Triclinic HfTaW2O8 from first principles

HfTaW2O8 was derived from HfNb3O8 (C2/m; itself made from NbO2 by substitution) by replacing Nb by W, then replacing 33.3% of the W by Ta in an ordered pattern.

VASP relaxed the cell in PBEsol, with PBE PAW potentials (O, Hf_pv, Ta_pv, W_sv), a 520 eV cutoff, Gaussian smearing of 0.1 eV. That geometry also served for LAK (VASP).

Computing times, on virtual CPUs of a shared server
Method | k-points | One run
PBEsol (VASP) | 7×7×6 | 2.5 min on 6 CPUs
LAK (VASP) | 7×7×6 | 3.1 min on 16 CPUs
One run is the wall time to compute the 12-atom cell from scratch, at fixed geometry with those k-points, plus any analysis of its bands, orbitals and charges, which differs between methods.

The density of states is a broadened average over interpolated bands, and can be 20% or more from the value at the Fermi level itself.

Property | PBEsol | LAK
Formation energy (eV/atom) | −2.465 | n/a
Volume per atom (Å³) | 11.57 | n/a
Density of states within 0.4 eV of E_F (states/eV per atom) | 0.46 | 0.40

It has no band gap in PBEsol, and the states at the Fermi level are mainly W d. The machine-learned potential PET-OMat-S has no result, as it relaxes the crystal to another structure.

The crystal is triclinic (P-1). Its primitive cell in POSCAR format:
HfTaW2O8
1.0
4.9349 -2.8583 0.0182
4.934 2.8558 0.0196
0.0191 0.0006 4.9249
O Ta W Hf
8 1 2 1
Direct
0.3531 0.3561 0.7038
0.654 0.1331 0.2149
0.1411 0.1481 0.2814
0.346 0.8669 0.7851
0.8589 0.8519 0.7186
0.1282 0.6564 0.2192
0.6469 0.6439 0.2962
0.8718 0.3436 0.7808
0.5 0 0.5
0 0 0
0 0.5 0.5
0.5 0.5 0